Relaxed structures: Pt3In

In Pt3In, one In atom in 8 was replaced by Sb or Hg. All runs used one cell of 32 atoms, in which the atoms and the lattice relaxed.

Pt3In (Pm-3m), relaxed in HISS:
{"group": "Pm-3m", "cell": {"a": 3.991}, "sites": [["In", "1a", 0, 0, 0], ["Pt", "3c", 0, 0.5, 0.5]]}

Sb substituting for In in Pt3In (Pm-3m), 1 in 8, relaxed in r2SCAN:
{"group": "Pm-3m", "cell": {"a": 8.034}, "sites": [["In", "1b", 0.5, 0.5, 0.5], ["In", "3c", 0, 0.5, 0.5], ["In", "3d", 0, 0, 0.5], ["Pt", "12i", 0, 0.2503, 0.2503], ["Pt", "12j", 0.25, 0.25, 0.5], ["Sb", "1a", 0, 0, 0]]}

Sb substituting for In in Pt3In (Pm-3m), 1 in 8, relaxed in PBEsol:
{"group": "Pm-3m", "cell": {"a": 7.991}, "sites": [["In", "1b", 0.5, 0.5, 0.5], ["In", "3c", 0, 0.5, 0.5], ["In", "3d", 0, 0, 0.5], ["Pt", "12i", 0, 0.2504, 0.2504], ["Pt", "12j", 0.25, 0.25, 0.5], ["Sb", "1a", 0, 0, 0]]}

Sb substituting for In in Pt3In (Pm-3m), 1 in 8, relaxed in r2SCAN+D3(BJ)+SOC:
{"group": "Pm-3m", "cell": {"a": 7.991}, "sites": [["In", "1b", 0.5, 0.5, 0.5], ["In", "3c", 0, 0.5, 0.5], ["In", "3d", 0, 0, 0.5], ["Pt", "12i", 0, 0.2503, 0.2503], ["Pt", "12j", 0.25, 0.25, 0.5], ["Sb", "1a", 0, 0, 0]]}

Sb substituting for In in Pt3In (Pm-3m), 1 in 8, relaxed in HSE06:
{"group": "Pm-3m", "cell": {"a": 8.014}, "sites": [["In", "1b", 0.5, 0.5, 0.5], ["In", "3c", 0, 0.5, 0.5], ["In", "3d", 0, 0, 0.5], ["Pt", "12i", 0, 0.2499, 0.2499], ["Pt", "12j", 0.2499, 0.2499, 0.5], ["Sb", "1a", 0, 0, 0]]}

Hg substituting for In in Pt3In (Pm-3m), 1 in 8, relaxed in r2SCAN:
{"group": "Pm-3m", "cell": {"a": 8.033}, "sites": [["Hg", "1a", 0, 0, 0], ["In", "1b", 0.5, 0.5, 0.5], ["In", "3c", 0, 0.5, 0.5], ["In", "3d", 0, 0, 0.5], ["Pt", "12i", 0, 0.2516, 0.2516], ["Pt", "12j", 0.2503, 0.2503, 0.5]]}

Hg substituting for In in Pt3In (Pm-3m), 1 in 8, relaxed in PBEsol:
{"group": "Pm-3m", "cell": {"a": 7.989}, "sites": [["Hg", "1a", 0, 0, 0], ["In", "1b", 0.5, 0.5, 0.5], ["In", "3c", 0, 0.5, 0.5], ["In", "3d", 0, 0, 0.5], ["Pt", "12i", 0, 0.2513, 0.2513], ["Pt", "12j", 0.2502, 0.2502, 0.5]]}

Hg substituting for In in Pt3In (Pm-3m), 1 in 8, relaxed in r2SCAN+D3(BJ)+SOC:
{"group": "Pm-3m", "cell": {"a": 7.991}, "sites": [["Hg", "1a", 0, 0, 0], ["In", "1b", 0.5, 0.5, 0.5], ["In", "3c", 0, 0.5, 0.5], ["In", "3d", 0, 0, 0.5], ["Pt", "12i", 0, 0.2514, 0.2514], ["Pt", "12j", 0.2502, 0.2502, 0.5]]}

Hg substituting for In in Pt3In (Pm-3m), 1 in 8, relaxed in HSE06:
{"group": "Pm-3m", "cell": {"a": 8.015}, "sites": [["Hg", "1a", 0, 0, 0], ["In", "1b", 0.5, 0.5, 0.5], ["In", "3c", 0, 0.5, 0.5], ["In", "3d", 0, 0, 0.5], ["Pt", "12i", 0, 0.2516, 0.2516], ["Pt", "12j", 0.2503, 0.2503, 0.5]]}

Hg substituting for In in Pt3In (Pm-3m), 1 in 8, relaxed in HISS:
{"group": "Pm-3m", "cell": {"a": 7.986}, "sites": [["Hg", "1a", 0, 0, 0], ["In", "1b", 0.5, 0.5, 0.5], ["In", "3c", 0, 0.5, 0.5], ["In", "3d", 0, 0, 0.5], ["Pt", "12i", 0, 0.2517, 0.2517], ["Pt", "12j", 0.2503, 0.2503, 0.5]]}
